Relaxed structures: Mo2CoNiP2

Shear strain was applied to Mo2CoNiP2 between [0001] and [1-100]. The strain is the decrease of the right angle between them, in hundredths of a radian. Only the atoms relaxed in the strained cells.

Mo2CoNiP2 (P-62m), +1.5% shear strain between [0001] and [1-100], relaxed in PBE (VASP):
{"group": "C2", "cell": {"a": 10.06, "b": 5.808, "c": 7.563, "beta": 90.86}, "sites": [["Co", "2b", 0, 0.2571, 0.5], ["Co", "4c", 0.1285, 0.8715, 0.4996], ["Mo", "4c", 0.0004, 0.588, 0.7493], ["Mo", "4c", 0.2055, 0.2059, 0.2505], ["Mo", "4c", 0.2064, 0.206, 0.749], ["Ni", "2a", 0, 0.2515, 0], ["Ni", "4c", 0.1257, 0.8743, 0.9991], ["P", "4c", 0.0003, 0, 0.743], ["P", "4c", 0.1667, 0.5, 0.5], ["P", "4c", 0.1667, 0.5, 0]]}

Mo2CoNiP2 (P-62m), +3% shear strain between [0001] and [1-100], relaxed in PBE (VASP):
{"group": "C2", "cell": {"a": 10.061, "b": 5.808, "c": 7.563, "beta": 91.72}, "sites": [["Co", "2b", 0, 0.257, 0.5], ["Co", "4c", 0.1285, 0.8715, 0.4992], ["Mo", "4c", 0.0007, 0.5878, 0.7492], ["Mo", "4c", 0.2052, 0.2057, 0.2502], ["Mo", "4c", 0.2069, 0.206, 0.7488], ["Ni", "2a", 0, 0.2516, 0], ["Ni", "4c", 0.1257, 0.8745, 0.9983], ["P", "4c", 0.0006, 0.0001, 0.743], ["P", "4c", 0.1667, 0.5, 0.5], ["P", "4c", 0.1667, 0.5, 0]]}

Mo2CoNiP2 (P-62m), +4.5% shear strain between [0001] and [1-100], relaxed in PBE (VASP):
{"group": "C2", "cell": {"a": 10.062, "b": 5.808, "c": 7.564, "beta": 92.58}, "sites": [["Co", "2b", 0, 0.257, 0.5], ["Co", "4c", 0.1286, 0.8715, 0.4989], ["Mo", "4c", 0.0011, 0.5876, 0.7492], ["Mo", "4c", 0.2049, 0.2056, 0.25], ["Mo", "4c", 0.2074, 0.206, 0.7485], ["Ni", "2a", 0, 0.2518, 0], ["Ni", "4c", 0.1257, 0.8748, 0.9974], ["P", "4c", 0.0009, 0.0002, 0.7429], ["P", "4c", 0.1668, 0.4999, 0.5], ["P", "4c", 0.1668, 0.5, 0]]}
